Monoclinic Mg3Rh2Zn4 from first principles

The starting structure is a calculated one from the Alexandria database (agm003342922).

Structure relaxed by r2SCAN in our DFT code. Relaxed separately: PBEsol (our DFT code) and the machine-learned potential PET-OMat-S.

Computing times, on virtual CPUs of a shared AMD EPYC server
Method | k-points | One run
r2SCAN (our DFT code) | 9×9×4 | 76 s on 1 CPU
r2SCAN (VASP) | 9×9×4 | not given
PBEsol (our DFT code) | 9×9×4 | 48 s on 1 CPU
v2-sregTM (VASP) | 9×9×4 | not given
r2SCAN+SOC (our DFT code) | 9×9×4 | 86 s on 2 CPUs
HSE06 (our DFT code) | 9×9×4 | 55 s on 8 CPUs
PET-OMat-S | n/a | under 1 s on 1 CPU
One run is the wall time to compute the 9-atom cell from scratch, at fixed geometry with those k-points, plus any analysis of its bands, orbitals and charges, which differs between methods.

The density of states is a broadened average over interpolated bands, and can be 20% or more from the value at the Fermi level itself.

data_Mg3Rh2Zn4
_symmetry_space_group_name_H-M 'C2/m'
_symmetry_Int_Tables_number 12
_cell_length_a 8.985
_cell_length_b 3.874
_cell_length_c 8.299
_cell_angle_alpha 90
_cell_angle_beta 112.19
_cell_angle_gamma 90
loop_
_atom_site_label
_atom_site_fract_x
_atom_site_fract_y
_atom_site_fract_z
Mg1 0 0 0
Mg2 0.321 0 0.4288
Zn1 0.0117 0 0.6778
Zn2 0.3306 0 0.1071
Rh1 0.6527 0 0.2137

Property | r2SCAN | PBEsol | PET-OMat-S
Formation energy (eV/atom) | −0.348 | −0.314 | −0.340
Volume per atom (Å³) | 14.86 | 14.71 | 15.39
Bulk modulus (GPa) | n/a | 103 | 90
Density of states at E_F (states/eV per atom) | 0.32 | 0.35 | n/a
Highest phonon at Γ (cm⁻¹) | n/a | 327 | 305

It has no band gap in r2SCAN. It has none in HSE06 either.

At 0 K, PBEsol finds no imaginary vibration at the zone centre.